Ag5CoO4 (Pmn21)

The starting structure is that of Na5MnO4 (Pmn21), with Mn replaced by Co, and Na replaced by Ag.

Method
VASP relaxed the atoms and the lattice in PBE+U, with PBE PAW potentials (O, Co, Ag), a 520 eV cutoff, Gaussian smearing of 0.05 eV, U = 3.32 eV on Co d and 3×4×4 k-points along the computed cell's own vectors. r2SCAN was run once at that geometry, with no U, from the same starting spins. The spins are collinear and spin–orbit coupling is left out, so no moment has an orbital part. An atom's moment is the part within a sphere round it, so the atoms' moments needn't add up to the cell's. In a test, such moments on V to Ni lay typically 0.2 to 0.4 μB from measured ordered moments. In a test, a search of spin orders like the one below ended with antiparallel spins for three in four known antiferromagnets, and with parallel ones for seven in eight ferromagnets.

Computing times, on virtual CPUs of a shared server
Method | k-points | Work | Runs | Total CPU time
PBE+U (VASP) | 3×4×4 | 1 cell of 20 atoms, relaxed | 23 | 12 h
r2SCAN (VASP) | 3×4×4 | 1 cell of 20 atoms, fixed geometry | 1 | 86 min
A total includes any relaxation, mostly from another method's geometry, and further runs for band edges, spin states, other properties or references, whose cells and meshes can differ.

The atoms moved far, or the cell changed much in shape, as it relaxed. So its bonds may not be those of the starting structure. The PBE+U formation energy is against the pure elements, each relaxed by the same method but with no U on Co. It includes the fitted corrections of Wang et al. (2021) that the Materials Project uses: −0.687 eV for each O and −1.638 eV for each Co. In a test on known compounds, such values lay typically 0.05 eV per atom from measured enthalpies, and over 0.18 in one case of ten. It doesn't show whether the crystal is stable against other compounds.

Results
Property | Method and value
Net spin moment of the 20-atom cell | PBE+U gives 0.00 μB, r2SCAN gives 0.00 μB
Formation energy | PBE+U gives −0.456 eV/atom
Volume | PBE+U gives 15.61 Å³ per atom

In PBE+U the state given has antiparallel spins that cancel, and a gap at the computed k-points. Its spins started with sizes of 4 μB on Co. The crystal was first relaxed from a start with parallel spins, and one other pattern of signs was then tried at that geometry. That lay 13 meV per atom of Co below the first state, so it was relaxed in its turn and is the one given. The first had parallel spins, with a net moment of 7.95 μB for this cell. An order that wasn't tried may lie lower. The relaxation kept the symmetry of the atoms and their starting spins. Any distortions of under 0.02 Å were then averaged out.

Structure
The crystal is orthorhombic (Pmn21). Its 20-atom cell in extended XYZ format, in Å:
20
Lattice="9.4907 0 0 0 5.7067 0 0 0 5.7643" pbc="T T T"
O 4.745 4.607 3.019
O 0 1.1 0.137
O 4.745 1.195 0.785
O 0 4.512 3.667
O 6.346 1.545 3.185
O 7.89 4.161 0.303
O 1.6 4.161 0.303
O 3.145 1.545 3.185
Co 4.745 0.747 2.708
Co 0 4.959 5.59
Ag 4.745 3.362 1.196
Ag 0 2.345 4.078
Ag 6.308 3.465 4.38
Ag 1.563 2.242 1.498
Ag 3.182 3.465 4.38
Ag 7.928 2.242 1.498
Ag 1.646 0.065 3.258
Ag 7.845 0.065 3.258
Ag 6.391 5.642 0.376
Ag 3.1 5.642 0.376

Spin moments in μB, in the same order of atoms:
PBE+U: 0.13 −0.13 0.12 −0.12 0.15 −0.15 −0.15 0.15 2.91 −2.91 0.01 −0.01 0.02 −0.02 0.02 −0.02 0.00 0.00 0.00 0.00
r2SCAN: 0.17 −0.17 0.14 −0.14 0.18 −0.18 −0.18 0.18 2.85 −2.85 0.01 −0.01 0.02 −0.02 0.02 −0.02 0.00 0.00 0.00 0.00